Relaxed structures: Ti2TaVS8

Biaxial strain was applied to Ti2TaVS8 in the (100) plane. Positive strain is tensile. Indices refer to the conventional cell of the ordered crystal (Cmm2). On the tetragonal axes of the simpler crystal in which V and Ta aren't told apart, (100) is of the type {110}. The atoms and the rest of the lattice relaxed, so that the only stress is the imposed one.

Ti2TaVS8 (Cmm2), +0.5% biaxial strain in the (100) plane, spin-polarized, relaxed in PBEsol (VASP):
{"group": "Cmm2", "cell": {"a": 8.198, "b": 8.311, "c": 6.633}, "sites": [["S", "4d", 0.1982, 0.5, 0.2444], ["S", "4d", 0.2001, 0.5, 0.7553], ["S", "4e", 0, 0.2035, 0.5031], ["S", "4e", 0, 0.2065, 0.9973], ["Ta", "2a", 0, 0, 0.2472], ["Ti", "2a", 0, 0, 0.7518], ["Ti", "2b", 0, 0.5, 0.5053], ["V", "2b", 0, 0.5, 0.9954]]}

Ti2TaVS8 (Cmm2), +1% biaxial strain in the (100) plane, spin-polarized, relaxed in PBEsol (VASP):
{"group": "Cmm2", "cell": {"a": 8.185, "b": 8.352, "c": 6.666}, "sites": [["S", "4d", 0.1977, 0.5, 0.2445], ["S", "4d", 0.1999, 0.5, 0.7551], ["S", "4e", 0, 0.2028, 0.5027], ["S", "4e", 0, 0.2056, 0.9974], ["Ta", "2a", 0, 0, 0.2473], ["Ti", "2a", 0, 0, 0.752], ["Ti", "2b", 0, 0.5, 0.5057], ["V", "2b", 0, 0.5, 0.9953]]}

Ti2TaVS8 (Cmm2), +1.5% biaxial strain in the (100) plane, spin-polarized, relaxed in PBEsol (VASP):
{"group": "Cmm2", "cell": {"a": 8.173, "b": 8.393, "c": 6.699}, "sites": [["S", "4d", 0.1972, 0.5, 0.2449], ["S", "4d", 0.1996, 0.5, 0.7551], ["S", "4e", 0, 0.202, 0.5028], ["S", "4e", 0, 0.2047, 0.998], ["Ta", "2a", 0, 0, 0.2466], ["Ti", "2a", 0, 0, 0.7513], ["Ti", "2b", 0, 0.5, 0.5057], ["V", "2b", 0, 0.5, 0.9947]]}

Ti2TaVS8 (Cmm2), +1.5% biaxial strain in the (100) plane, other dimensions held, spin-polarized, relaxed in PBEsol (VASP):
{"group": "Cmm2", "cell": {"a": 8.21, "b": 8.393, "c": 6.699}, "sites": [["S", "4d", 0.1973, 0.5, 0.2449], ["S", "4d", 0.1993, 0.5, 0.7551], ["S", "4e", 0, 0.2018, 0.5028], ["S", "4e", 0, 0.2047, 0.998], ["Ta", "2a", 0, 0, 0.2463], ["Ti", "2a", 0, 0, 0.7511], ["Ti", "2b", 0, 0.5, 0.5058], ["V", "2b", 0, 0.5, 0.9952]]}
